Mg3Hg5O8 (Pm)

Mg3Hg5O8 was derived from Mg3Zn5O8 (Pm; itself made from ZnO by substitution) by replacing Zn by Hg.

Method
Structure relaxed by PBE in the program Quantum ESPRESSO. Relaxed separately: the machine-learned potential MACE-MPA-0.

Computing times, on virtual CPUs of a shared server
Method | k-points | One run
PBE (Quantum ESPRESSO) | 4×9×4 | 2.9 min on 16 CPUs
r2SCAN+D4 (VASP) | 4×9×4 | not given
MACE-MPA-0 | n/a | under 1 s on 1 CPU
One run is the wall time to compute the 16-atom cell from scratch, at fixed geometry with those k-points, plus any analysis of its bands, orbitals and charges, which differs between methods.

Structure
The crystal is monoclinic (Pm). Its primitive cell in extended XYZ format, in Å:
16
Lattice="-0.8052 0 -8.5444 0 3.4791 0 8.4888 0 0.1497" pbc="T T T"
O 2.744 0 -5.813
O 5.619 1.74 -7.747
O 0.26 1.74 -8.413
O 4.007 0 -1.148
O 7.689 0 -1.737
O 1.441 1.74 -3.52
O 4.811 1.74 -4.033
O 7.81 0 -5.019
Mg 7.786 1.74 -0.659
Mg 0.409 0 -3.518
Mg 2.98 1.74 -4.823
Hg 4.074 0 -7.642
Hg 2.626 1.74 -1.595
Hg 5.68 0 -2.785
Hg 6.468 1.74 -5.71
Hg 0.745 0 -7.015

Mg has 4 O at 1.98 to 2.05 Å; Hg has 4 O at 2.21 to 2.36 Å.

Properties
Formation energy (eV/atom): PBE gives −1.056, MACE-MPA-0 gives −1.214
Volume per atom (Å³): PBE gives 15.75, MACE-MPA-0 gives 15.81
Bulk modulus (GPa): MACE-MPA-0 gives 86

It has no band gap in PBE.

Stability
At 0 K, MACE-MPA-0 finds no imaginary vibration in a supercell of 64 atoms.